Crystal record: ScNi2Ge3 (I4/mmm)

The starting structure is a calculated one, made by putting other elements into a structure from the Materials Project or the Crystallography Open Database and relaxing it with the learned potential PET-OMat.

How was it computed?
r2SCAN: meta-GGA DFT (our DFT code), gave the structure
HSE06: hybrid DFT (our DFT code), at the r2SCAN geometry
PBEsol: plane-wave DFT (our DFT code), relaxed for itself

Computing times, on virtual CPUs of a shared Intel Xeon server
Method | k-points | One run
r2SCAN (our DFT code) | 8×8×8 | 2.1 min on 2 CPUs
r2SCAN (VASP) | 8×8×8 | not given
PBEsol (our DFT code) | 8×8×8 | 2.4 min on 1 CPU
r2SCAN (our DFT code, second run) | 8×8×8 | 2.5 min on 1 CPU
HSE06 (our DFT code) | 8×8×8 | 2.4 min on 16 CPUs
HISS (our DFT code) | 8×8×8 | 2 min on 16 CPUs
PBEsol+DMFT (w2dynamics) | 10×10×10 | not given
One run is the wall time to compute the 12-atom cell from scratch, at fixed geometry with those k-points, plus any analysis of its bands, orbitals and charges, which differs between methods. DMFT's k-points and times are for primitive cells, which can have fewer atoms, and one run covers its bands and all the iterations of its loop.

The properties listed below are for a state with no moment on Ni. HSE06 tends to make a metal's bands too wide and its moments too large, so a GGA is often nearer to measurement. The density of states is a broadened average over interpolated bands, and can be 20% or more from the value at the Fermi level itself.

What does the calculation predict?
Property | Method and value
Formation energy (eV/atom) | r2SCAN gives −0.501, PBEsol gives −0.557
Volume per atom (Å³) | r2SCAN gives 15.47, PBEsol gives 15.27
Bulk modulus (GPa) | PBEsol gives 126
Density of states within 0.4 eV of E_F (states/eV per atom) | r2SCAN gives 0.49, HSE06 gives 0.38, PBEsol gives 0.51
Shear modulus (GPa) | PBEsol gives 53
Debye temperature from elasticity (K) | PBEsol gives 373

It has no band gap in r2SCAN. It has none in HSE06 or HISS either. Dynamical mean-field theory (PBEsol+DMFT in w2dynamics; U = 8.5 eV and J = 0.93 eV on Ni d) describes the paramagnet at 600 K. Such results depend on U and J. The paramagnet is a Fermi liquid. It has a mass enhancement of 1.1 and no large unscreened d moment.

What is known of its stability?
At 0 K, PBEsol finds no imaginary vibration at the zone centre, though the machine-learned potential PET-OMat-S finds a vibration that is very soft or unstable.

Where are the atoms?
The crystal is tetragonal, I4/mmm (No. 139), with a = 3.940 Å, c = 23.925 Å. Its sites are Sc 4e (0, 0, 0.1546); Ni 4d (0, 1/2, 1/4), 4e (0, 0, 0.3996); Ge 4e (0, 0, 0.3045), 8g (0, 1/2, 0.0521).